Relaxed structures: Nb2RhAl3

Films of Nb2RhAl3 with (10-10) faces were cut to different thicknesses. Each has the bulk's composition, and bare surfaces. Indices refer to the conventional cell of the ordered crystal (P63/mmc). The in-plane lattice was held at the bulk's, and all atoms relaxed.

The (10-10) surface of Nb2RhAl3 (P63/mmc), 4.5 Å film, relaxed in r2SCAN:
12
Lattice="5.2026 0 0 0 7.8882 0 0 0 16.0532" pbc="T T F"
Al 2.601 1.972 6.54
Nb 0 0.551 6.878
Nb 0 3.393 6.878
Al 1.262 5.916 7.095
Al 3.94 5.916 7.095
Rh 2.601 0 8.027
Rh 2.601 3.944 8.027
Al 1.262 1.972 8.959
Al 3.94 1.972 8.959
Nb 0 4.495 9.175
Nb 0 7.338 9.175
Al 2.601 5.916 9.513

The (10-10) surface of Nb2RhAl3 (P63/mmc), 4.5 Å film, relaxed in PBEsol:
12
Lattice="5.1897 0 0 0 7.8228 0 0 0 16.0532" pbc="T T F"
Al 2.595 1.956 6.541
Nb 0 0.566 6.917
Nb 0 3.345 6.917
Al 1.264 5.867 7.044
Al 3.926 5.867 7.044
Rh 2.595 0 8.027
Rh 2.595 3.911 8.027
Al 1.264 1.956 9.009
Al 3.926 1.956 9.009
Nb 0 4.478 9.136
Nb 0 7.257 9.136
Al 2.595 5.867 9.513

The (10-10) surface of Nb2RhAl3 (P63/mmc), 4.5 Å film, relaxed in r2SCAN+SOC:
12
Lattice="5.2011 0 0 0 7.8927 0 0 0 16.0532" pbc="T T F"
Al 2.601 1.973 6.541
Nb 0 0.551 6.878
Nb 0 3.395 6.878
Al 1.262 5.919 7.096
Al 3.939 5.919 7.096
Rh 2.601 0 8.027
Rh 2.601 3.946 8.027
Al 1.262 1.973 8.958
Al 3.939 1.973 8.958
Nb 0 4.497 9.176
Nb 0 7.342 9.176
Al 2.601 5.919 9.512

The (10-10) surface of Nb2RhAl3 (P63/mmc), 9.0 Å film, relaxed in r2SCAN:
24
Lattice="5.2026 0 0 0 7.8882 0 0 0 20.5476" pbc="T T F"
Al 2.601 1.972 6.46
Nb 0 0.589 6.883
Nb 0 3.356 6.883
Al 1.232 5.916 7.18
Al 3.97 5.916 7.18
Rh 2.601 3.965 7.896
Rh 2.601 7.867 7.896
Al 1.307 1.972 8.882
Al 3.896 1.972 8.882
Al 2.601 5.916 9.464
Nb 0 4.463 9.552
Nb 0 7.37 9.552
Nb 2.601 0.518 10.996
Nb 2.601 3.426 10.996
Al 0 1.972 11.083
Al 1.294 5.916 11.665
Al 3.908 5.916 11.665
Rh 0 0.021 12.652
Rh 0 3.923 12.652
Al 1.369 1.972 13.368
Al 3.833 1.972 13.368
Nb 2.601 4.533 13.664
Nb 2.601 7.3 13.664
Al 0 5.916 14.087

The (10-10) surface of Nb2RhAl3 (P63/mmc), 9.0 Å film, relaxed in PBEsol:
24
Lattice="5.1897 0 0 0 7.8228 0 0 0 20.5476" pbc="T T F"
Al 2.595 1.956 6.444
Nb 0 0.591 6.91
Nb 0 3.32 6.91
Al 1.228 5.867 7.166
Al 3.962 5.867 7.166
Rh 2.595 3.929 7.908
Rh 2.595 7.805 7.908
Al 1.305 1.956 8.896
Al 3.885 1.956 8.896
Nb 0 4.433 9.545
Al 2.595 5.867 9.463
Nb 0 7.302 9.545
Nb 2.595 0.521 11.003
Nb 2.595 3.39 11.003
Al 0 1.956 11.085
Al 1.29 5.867 11.652
Al 3.899 5.867 11.652
Rh 0 0.017 12.639
Rh 0 3.894 12.639
Al 1.367 1.956 13.381
Al 3.822 1.956 13.381
Nb 2.595 4.503 13.638
Nb 2.595 7.232 13.638
Al 0 5.867 14.104

The (10-10) surface of Nb2RhAl3 (P63/mmc), 9.0 Å film, relaxed in r2SCAN+SOC:
24
Lattice="5.2011 0 0 0 7.8927 0 0 0 20.5476" pbc="T T F"
Al 2.601 1.973 6.458
Nb 0 0.588 6.884
Nb 0 3.358 6.884
Al 1.232 5.919 7.18
Al 3.97 5.919 7.18
Rh 2.601 3.967 7.895
Rh 2.601 7.872 7.895
Al 1.306 1.973 8.882
Al 3.895 1.973 8.882
Al 2.601 5.919 9.463
Nb 0 4.466 9.554
Nb 0 7.373 9.554
Nb 2.601 0.519 10.994
Nb 2.601 3.427 10.994
Al 0 1.973 11.084
Al 1.294 5.919 11.666
Al 3.907 5.919 11.666
Rh 0 0.021 12.653
Rh 0 3.925 12.653
Al 1.369 1.973 13.368
Al 3.832 1.973 13.368
Nb 2.601 4.534 13.663
Nb 2.601 7.304 13.663
Al 0 5.919 14.089

The (10-10) surface of Nb2RhAl3 (P63/mmc), 13.5 Å film, relaxed in r2SCAN:
36
Lattice="5.2026 0 0 0 7.8882 0 0 0 25.0419" pbc="T T F"
Al 2.601 1.972 6.446
Nb 0 0.59 6.862
Nb 0 3.355 6.862
Al 1.234 5.916 7.191
Al 3.969 5.916 7.191
Rh 2.601 3.966 7.891
Rh 2.601 7.867 7.891
Al 1.309 1.972 8.864
Al 3.894 1.972 8.864
Nb 0 4.463 9.526
Al 2.601 5.916 9.496
Nb 0 7.37 9.526
Nb 2.601 0.562 11.01
Al 0 1.972 11.029
Nb 2.601 3.382 11.01
Al 1.326 5.916 11.735
Al 3.877 5.916 11.735
Rh 0 0 12.521
Rh 0 3.944 12.521
Al 1.326 1.972 13.307
Al 3.877 1.972 13.307
Nb 2.601 4.506 14.032
Al 0 5.916 14.013
Nb 2.601 7.326 14.032
Nb 0 0.519 15.516
Al 2.601 1.972 15.546
Nb 0 3.425 15.516
Al 1.309 5.916 16.178
Al 3.894 5.916 16.178
Rh 2.601 0.022 17.151
Rh 2.601 3.923 17.151
Al 1.234 1.972 17.851
Al 3.969 1.972 17.851
Nb 0 4.534 18.18
Nb 0 7.299 18.18
Al 2.601 5.916 18.596

The (10-10) surface of Nb2RhAl3 (P63/mmc), 13.5 Å film, relaxed in PBEsol:
36
Lattice="5.1897 0 0 0 7.8228 0 0 0 25.0419" pbc="T T F"
Al 2.595 1.956 6.439
Nb 0 0.59 6.894
Nb 0 3.321 6.894
Al 1.229 5.867 7.188
Al 3.961 5.867 7.188
Rh 2.595 3.93 7.913
Rh 2.595 7.804 7.913
Al 1.306 1.956 8.882
Al 3.883 1.956 8.882
Nb 0 4.432 9.532
Al 2.595 5.867 9.503
Nb 0 7.302 9.532
Nb 2.595 0.561 11.019
Al 0 1.956 11.031
Nb 2.595 3.351 11.019
Al 1.325 5.867 11.733
Al 3.864 5.867 11.733
Rh 0 0 12.521
Rh 0 3.911 12.521
Al 1.325 1.956 13.309
Al 3.864 1.956 13.309
Nb 2.595 4.472 14.023
Al 0 5.867 14.011
Nb 2.595 7.262 14.023
Nb 0 0.521 15.51
Al 2.595 1.956 15.538
Nb 0 3.391 15.51
Al 1.306 5.867 16.16
Al 3.883 5.867 16.16
Rh 2.595 0.019 17.129
Rh 2.595 3.893 17.129
Al 1.229 1.956 17.854
Al 3.961 1.956 17.854
Nb 0 4.502 18.148
Nb 0 7.232 18.148
Al 2.595 5.867 18.603

The (10-10) surface of Nb2RhAl3 (P63/mmc), 13.5 Å film, relaxed in r2SCAN+SOC:
36
Lattice="5.2011 0 0 0 7.8927 0 0 0 25.0419" pbc="T T F"
Al 2.601 1.973 6.447
Nb 0 0.589 6.864
Nb 0 3.357 6.864
Al 1.234 5.919 7.193
Al 3.967 5.919 7.193
Rh 2.601 3.968 7.892
Rh 2.601 7.871 7.892
Al 1.308 1.973 8.865
Al 3.893 1.973 8.865
Nb 0 4.465 9.528
Al 2.601 5.919 9.496
Nb 0 7.374 9.528
Nb 2.601 0.562 11.01
Al 0 1.973 11.03
Nb 2.601 3.385 11.01
Al 1.325 5.919 11.735
Al 3.876 5.919 11.735
Rh 0 0 12.521
Rh 0 3.946 12.521
Al 1.325 1.973 13.307
Al 3.876 1.973 13.307
Nb 2.601 4.508 14.032
Al 0 5.919 14.012
Nb 2.601 7.331 14.032
Nb 0 0.519 15.514
Al 2.601 1.973 15.546
Nb 0 3.428 15.514
Al 1.308 5.919 16.177
Al 3.893 5.919 16.177
Rh 2.601 0.021 17.15
Rh 2.601 3.925 17.15
Al 1.234 1.973 17.849
Al 3.967 1.973 17.849
Nb 0 4.536 18.178
Nb 0 7.303 18.178
Al 2.601 5.919 18.595
